Tetragonal TiV3Mo8 from first principles

This crystal was derived from TiCr2 (Fd-3m) by replacing 75% of the Ti by V in an ordered pattern, then replacing Cr by Mo.

Method
r2SCAN: meta-GGA DFT (VASP), gave the structure
PBEsol: plane-wave DFT (Quantum ESPRESSO), relaxed for itself

Computing times, on virtual CPUs of a shared Intel Xeon server
Method | k-points | One run
r2SCAN (VASP) | 7×7×5 | not given
PBEsol (Quantum ESPRESSO) | 7×7×5 | 7.4 min on 16 CPUs
PBEsol+DMFT (w2dynamics) | 8×8×6 | not given
One run is the wall time to compute the 12-atom cell from scratch, at fixed geometry with those k-points, plus any analysis of its bands, orbitals and charges, which differs between methods. DMFT's k-points and times are for primitive cells, which can have fewer atoms, and one run covers its bands and all the iterations of its loop.

r2SCAN tends to overstate a metal's moments. The spins were started parallel, and another order may lie lower.

Structure
The crystal is tetragonal (P-4m2). Its primitive cell in JSON:
{"lattice_angstrom": [[0.0, 3.662, -3.662], [0.0, -3.662, -3.662], [-7.3251, 0.0, 0.0]], "species": ["V", "V", "V", "Ti", "Mo", "Mo", "Mo", "Mo", "Mo", "Mo", "Mo", "Mo"], "fractional": [[0.0, 0.5, 0.2463], [0.5, 0.0, 0.7537], [0.0, 0.0, 0.5], [0.5, 0.5, 0.0], [0.0, 0.751, 0.8727], [0.5, 0.2488, 0.3772], [0.0, 0.249, 0.8727], [0.5, 0.7512, 0.3772], [0.2488, 0.5, 0.6228], [0.751, 0.0, 0.1273], [0.7512, 0.5, 0.6228], [0.249, 0.0, 0.1273]]}

Properties
Property | Method and value
Formation energy (eV/atom) | r2SCAN gives 0.259, PBEsol gives 0.278
Spin moment per atom (μB) | r2SCAN gives 0.21, PBEsol gives 0.09
Volume per atom (Å³) | r2SCAN gives 16.37, PBEsol gives 15.86

It has no band gap in r2SCAN, and the states at the Fermi level are mainly V d and Mo d. Dynamical mean-field theory (PBEsol+DMFT in w2dynamics; U = 3.2 eV and J = 0.53 eV on Mo d; U = 3.7 eV and J = 0.57 eV on Ti d; U = 4.9 eV and J = 0.64 eV on V d) describes the paramagnet at 600 K. Such results depend on U and J. The paramagnet is a Fermi liquid. It has a mass enhancement of 1.4 and unscreened d moments of up to 0.9 μB.

Stability
At 0 K, the machine-learned potential PET-OMat-S finds no imaginary vibration in a supercell of 48 atoms. In r2SCAN it is unstable against its elements.